Relaxed structures: GaAlP2

In GaAlP2, a fraction x of the P atoms was replaced by N. Every composition used one cell of 16 atoms with 8 of these sites, and the atoms and the lattice relaxed.

GaAlN2 (P-4m2), relaxed in LDA (VASP):
{"group": "P-4m2", "cell": {"a": 3.119, "c": 8.789}, "sites": [["Al", "2g", 0, 0.5, 0.6215], ["Ga", "2g", 0, 0.5, 0.1286], ["N", "1b", 0.5, 0.5, 0], ["N", "1c", 0.5, 0.5, 0.5], ["N", "2e", 0, 0, 0.2581]]}
